Relaxed structures: Hf2SnS6

Sheets with different numbers of layers were taken from layered Hf2SnS6, stacked as in the bulk. Each sheet stands free in vacuum, and its atoms and in-plane lattice relaxed.

A sheet of Hf2SnS6 (C2/m), 1 layer, relaxed in PBE+D3(BJ) (VASP):
9
Lattice="9.6511 -0.0019 0 -0.6791 3.5582 0 0 0 16.0289" pbc="T T F"
S 5.174 0.988 6.45
S 1.644 2.158 6.597
S 8.011 3.373 6.611
Hf 5.878 2.966 7.848
Sn 3.076 0.587 8.014
Hf 9.245 1.765 8.181
S 7.112 1.357 9.418
S 3.829 2.575 9.431
S 0.977 0.186 9.579

A sheet of Hf2SnS6 (C2/m), 2 layers, relaxed in PBE+D3(BJ) (VASP):
18
Lattice="9.6472 -0.0009 0 -0.6785 3.5549 0 0 0 21.8341" pbc="T T F"
S 5.171 0.987 6.451
S 1.651 2.157 6.568
S 7.981 3.365 6.574
Hf 5.87 2.963 7.858
Sn 3.071 0.586 7.996
Hf 9.235 1.763 8.129
S 7.124 1.36 9.412
S 3.816 2.571 9.425
S 0.961 0.183 9.527
S 1.69 2.165 12.307
S 5.174 0.988 12.423
S 7.803 3.332 12.409
Hf 3.063 0.585 13.705
Sn 9.227 1.761 13.838
Hf 5.749 2.94 13.976
S 1 0.191 15.266
S 3.639 2.537 15.26
S 7.127 1.36 15.383
